Relaxed structures: TaB2

Biaxial strain was applied to TaB2 in the (11-20) plane. Positive strain is tensile. The atoms and the rest of the lattice relaxed, so that the only stress is the imposed one.

TaB2 (P6/mmm), -1% biaxial strain in the (11-20) plane, relaxed in PBEsol (our DFT code):
{"group": "Cmmm", "cell": {"a": 3.106, "b": 5.294, "c": 3.248}, "sites": [["B", "4j", 0, 0.3334, 0.5], ["Ta", "2a", 0, 0, 0]]}

TaB2 (P6/mmm), -1% biaxial strain in the (11-20) plane, relaxed in r2SCAN (our DFT code):
{"group": "Cmmm", "cell": {"a": 3.11, "b": 5.301, "c": 3.269}, "sites": [["B", "4j", 0, 0.3335, 0.5], ["Ta", "2a", 0, 0, 0]]}

TaB2 (P6/mmm), -1% biaxial strain in the (11-20) plane, relaxed in PBE (CP2K):
{"group": "Cmmm", "cell": {"a": 3.109, "b": 5.299, "c": 3.283}, "sites": [["B", "4j", 0, 0.3335, 0.5], ["Ta", "2a", 0, 0, 0]]}

TaB2 (P6/mmm), -2% biaxial strain in the (11-20) plane, relaxed in PBEsol (our DFT code):
{"group": "Cmmm", "cell": {"a": 3.125, "b": 5.241, "c": 3.215}, "sites": [["B", "4j", 0, 0.3335, 0.5], ["Ta", "2a", 0, 0, 0]]}

TaB2 (P6/mmm), -2% biaxial strain in the (11-20) plane, relaxed in r2SCAN (our DFT code):
{"group": "Cmmm", "cell": {"a": 3.13, "b": 5.248, "c": 3.236}, "sites": [["B", "4j", 0, 0.3337, 0.5], ["Ta", "2a", 0, 0, 0]]}

TaB2 (P6/mmm), -2% biaxial strain in the (11-20) plane, relaxed in PBE (CP2K):
{"group": "Cmmm", "cell": {"a": 3.128, "b": 5.246, "c": 3.25}, "sites": [["B", "4j", 0, 0.3337, 0.5], ["Ta", "2a", 0, 0, 0]]}

TaB2 (P6/mmm), -3% biaxial strain in the (11-20) plane, relaxed in PBEsol (our DFT code):
{"group": "Cmmm", "cell": {"a": 3.145, "b": 5.187, "c": 3.183}, "sites": [["B", "4j", 0, 0.3336, 0.5], ["Ta", "2a", 0, 0, 0]]}

TaB2 (P6/mmm), -3% biaxial strain in the (11-20) plane, relaxed in r2SCAN (our DFT code):
{"group": "Cmmm", "cell": {"a": 3.151, "b": 5.194, "c": 3.203}, "sites": [["B", "4j", 0, 0.3339, 0.5], ["Ta", "2a", 0, 0, 0]]}

TaB2 (P6/mmm), -3% biaxial strain in the (11-20) plane, relaxed in PBE (CP2K):
{"group": "Cmmm", "cell": {"a": 3.149, "b": 5.192, "c": 3.217}, "sites": [["B", "4j", 0, 0.3339, 0.5], ["Ta", "2a", 0, 0, 0]]}

TaB2 (P6/mmm), -3% biaxial strain in the (11-20) plane, other dimensions held, relaxed in PBEsol (our DFT code):
{"group": "Cmmm", "cell": {"a": 3.087, "b": 5.187, "c": 3.183}, "sites": [["B", "4j", 0, 0.3334, 0.5], ["Ta", "2a", 0, 0, 0]]}

TaB2 (P6/mmm), -3% biaxial strain in the (11-20) plane, other dimensions held, relaxed in r2SCAN (our DFT code):
{"group": "Cmmm", "cell": {"a": 3.092, "b": 5.194, "c": 3.203}, "sites": [["B", "4j", 0, 0.3336, 0.5], ["Ta", "2a", 0, 0, 0]]}

TaB2 (P6/mmm), -3% biaxial strain in the (11-20) plane, other dimensions held, relaxed in PBE (CP2K):
{"group": "Cmmm", "cell": {"a": 3.09, "b": 5.192, "c": 3.217}, "sites": [["B", "4j", 0, 0.3336, 0.5], ["Ta", "2a", 0, 0, 0]]}
